Relaxed structures: Sn4S4Se3Te

One point defect at a time was put into Sn4S4Se3Te: S vacancy (site 3 of 4); S vacancy (site 4 of 4); Li interstitial. The perfect cell has 24 atoms. Its lattice was held, and the atoms relaxed.

Sn4S4Se3Te (Pm), relaxed in r2SCAN+D3(BJ):
{"group": "Pm", "cell": {"a": 6.536, "b": 3.784, "c": 12.309, "beta": 90.53}, "sites": [["S", "1a", 0.1644, 0, 0.2556], ["S", "1a", 0.5024, 0, 0.5034], ["S", "1b", 0.3382, 0.5, 0.7347], ["S", "1b", 0.665, 0.5, 0.2545], ["Se", "1a", 0.8413, 0, 0.7483], ["Se", "1b", 0.0002, 0.5, 0.4903], ["Se", "1b", 0.997, 0.5, 0.0102], ["Sn", "1a", 0.1741, 0, 0.618], ["Sn", "1a", 0.831, 0, 0.1372], ["Sn", "1b", 0.3278, 0.5, 0.1397], ["Sn", "1b", 0.6669, 0.5, 0.6195], ["Te", "1a", 0.4917, 0, 0.9885]]}

Sn4S4Se3Te (Pm), relaxed in rVV10:
{"group": "Pm", "cell": {"a": 6.718, "b": 3.854, "c": 12.048, "beta": 90.48}, "sites": [["S", "1a", 0.1653, 0, 0.2627], ["S", "1a", 0.5005, 0, 0.4985], ["S", "1b", 0.3348, 0.5, 0.7402], ["S", "1b", 0.6679, 0.5, 0.2597], ["Se", "1a", 0.84, 0, 0.7558], ["Se", "1b", 0.0034, 0.5, 0.0034], ["Se", "1b", 0.996, 0.5, 0.4835], ["Sn", "1a", 0.172, 0, 0.6173], ["Sn", "1a", 0.8326, 0, 0.1359], ["Sn", "1b", 0.3281, 0.5, 0.1435], ["Sn", "1b", 0.6639, 0.5, 0.6205], ["Te", "1a", 0.4954, 0, 0.9791]]}

A neutral S vacancy (site 3 of 4) in Sn4S4Se3Te (Pm), 24-atom cell, relaxed in r2SCAN+D3(BJ):
23
Lattice="0 -7.5687 0 6.5361 -3.7844 -0.031 -0.0563 3.7844 12.3084" pbc="T T T"
Te 3.243 -5.638 0.074
Te 3.243 -1.931 0.074
Se 1.098 -5.667 3.086
Se 1.098 -1.902 3.086
S 4.386 -7.569 3.231
S 4.374 -3.784 3.257
Sn 2.237 0 4.644
Sn 5.461 -5.678 4.675
Sn 2.232 -3.784 4.689
Sn 5.461 -1.89 4.675
S 3.31 -5.686 6.105
S 3.31 -1.883 6.105
Se 0.04 -3.784 6.279
Se 0.083 0 6.255
S 5.663 -5.512 9.113
S 5.663 -2.057 9.113
S 2.06 -3.784 9.255
Sn 4.107 0 10.041
Sn 4.327 -3.784 10.563
Sn 0.871 -2.051 10.883
Sn 0.871 2.051 10.883
Se 6.009 0 12.173
Se 6.425 -3.784 12.276

A neutral S vacancy (site 3 of 4) in Sn4S4Se3Te (Pm), 24-atom cell, relaxed in rVV10:
23
Lattice="0 -7.7083 0 6.7177 -3.8541 -0.0271 -0.0518 3.8541 12.0478" pbc="T T T"
Se 6.618 -7.708 0.042
Te 3.318 -5.717 0.179
Te 3.318 -1.992 0.179
Se 1.134 -5.764 2.94
Se 1.134 -1.944 2.94
S 4.525 -7.708 3.095
S 4.51 -3.854 3.149
Sn 2.325 0 4.526
Sn 5.635 -5.784 4.595
Sn 2.318 -3.854 4.607
Sn 5.635 -1.924 4.595
S 3.426 -5.799 6.052
S 3.426 -1.909 6.052
Se 0.065 -3.854 6.238
Se 0.152 0 6.199
S 5.794 -5.615 8.831
S 5.794 -2.093 8.831
S 2.093 -3.854 8.989
Sn 4.25 0 9.695
Sn 4.425 -3.854 10.313
Sn 0.88 -2.083 10.661
Sn 0.88 2.083 10.661
Se 6.144 0 11.968

A neutral S vacancy (site 4 of 4) in Sn4S4Se3Te (Pm), 24-atom cell, relaxed in r2SCAN+D3(BJ):
23
Lattice="0 -7.5687 0 6.5361 -3.7844 -0.031 -0.0563 3.7844 12.3084" pbc="T T T"
Te 3.289 -5.714 0.11
Te 3.312 -1.909 0.121
Se 1.191 -1.508 3.12
Se 1.026 -5.614 3.164
S 4.277 -3.807 3.199
S 4.328 -7.505 3.33
Sn 2.043 -3.578 4.431
Sn 5.554 -5.675 4.454
Sn 5.362 -1.899 4.712
Sn 2.232 0.186 5.277
S 3.202 -2.175 6.144
Se 6.148 -3.959 6.314
Se 0.002 -3.787 6.251
S 5.377 -5.729 9.135
S 5.399 -1.908 9.129
S 2.122 -0.026 9.143
S 2.128 -3.833 9.153
Sn 4.323 -3.812 10.555
Sn 1.029 -1.925 10.592
Sn 4.319 -0.033 10.582
Sn 1.035 1.869 10.613
Se -0.051 -3.803 12.182
Se -0.052 -0.024 12.165

A neutral S vacancy (site 4 of 4) in Sn4S4Se3Te (Pm), 24-atom cell, relaxed in rVV10:
23
Lattice="0 -7.7083 0 6.7177 -3.8541 -0.0271 -0.0518 3.8541 12.0478" pbc="T T T"
Te 3.36 -5.828 0.205
Te 3.405 -1.914 0.228
Se 1.084 -5.745 3.031
Se 1.223 -1.532 2.988
S 4.412 -3.877 3.062
S 4.434 -7.639 3.227
Sn 2.118 -3.646 4.313
Sn 5.718 -5.782 4.356
Sn 5.524 -1.929 4.609
Sn 2.29 0.166 5.267
S 3.31 -2.244 6.087
Se 0.027 -3.864 6.189
Se 6.31 -4.022 6.28
S 5.509 -5.848 8.851
S 2.188 -3.922 8.883
S 5.558 -1.928 8.854
S 2.177 -0.011 8.874
Sn 4.461 -3.876 10.274
Sn 4.449 -0.032 10.336
Sn 1.059 -1.957 10.36
Sn 1.071 1.912 10.402
Se 6.645 -3.87 11.946
Se 6.65 -0.004 11.978

A neutral Li interstitial in Sn4S4Se3Te (Pm), 24-atom cell, relaxed in r2SCAN+D3(BJ):
25
Lattice="0 -7.5687 0 6.5361 -3.7844 -0.031 -0.0563 3.7844 12.3084" pbc="T T T"
Te 3.29 -5.72 0.198
Te 3.29 -1.849 0.198
Se 1.025 -5.693 3.03
Se 1.025 -1.876 3.03
S 4.345 -7.569 3.195
S 4.356 -3.784 3.196
Sn 5.408 -5.676 4.628
Sn 2.175 -3.784 4.579
Sn 5.408 -1.892 4.628
Sn 2.173 0 4.597
S 3.271 -5.729 6.063
S 3.271 -1.839 6.063
Se 6.502 -7.569 6.213
Se -0.004 0 6.232
Li 4.154 -7.569 7.656
S 5.38 -5.725 9.179
S 2.118 -3.784 9.163
S 5.38 -1.844 9.179
S 2.166 0 9.214
Sn 4.31 -3.784 10.585
Sn 1.053 -1.917 10.637
Sn 1.053 1.917 10.637
Sn 4.336 0 10.781
Se -0.038 0 12.158
Se 0.003 -3.784 12.266

A neutral Li interstitial in Sn4S4Se3Te (Pm), 24-atom cell, relaxed in rVV10:
25
Lattice="0 -7.7083 0 6.7177 -3.8541 -0.0271 -0.0518 3.8541 12.0478" pbc="T T T"
Se 0.057 -7.708 0.05
Te 3.373 -5.846 0.288
Te 3.373 -1.862 0.288
Se 1.05 -5.794 2.868
Se 1.05 -1.914 2.868
S 4.49 -7.708 3.066
S 4.487 -3.854 3.059
Sn 2.241 -3.854 4.441
Sn 5.568 -5.779 4.54
Sn 5.568 -1.93 4.54
Sn 2.247 0 4.482
S 3.369 -5.827 5.981
S 3.369 -1.881 5.981
Se 0.005 -3.854 6.184
Se 0.014 0 6.182
Li 4.241 -7.708 7.496
S 5.53 -5.836 8.927
S 2.177 -3.854 8.902
S 5.53 -1.872 8.927
S 2.214 0 8.967
Sn 4.435 -3.854 10.33
Sn 1.086 -1.948 10.418
Sn 1.086 1.948 10.418
Sn 4.463 0 10.599
Se 6.66 -3.854 11.951
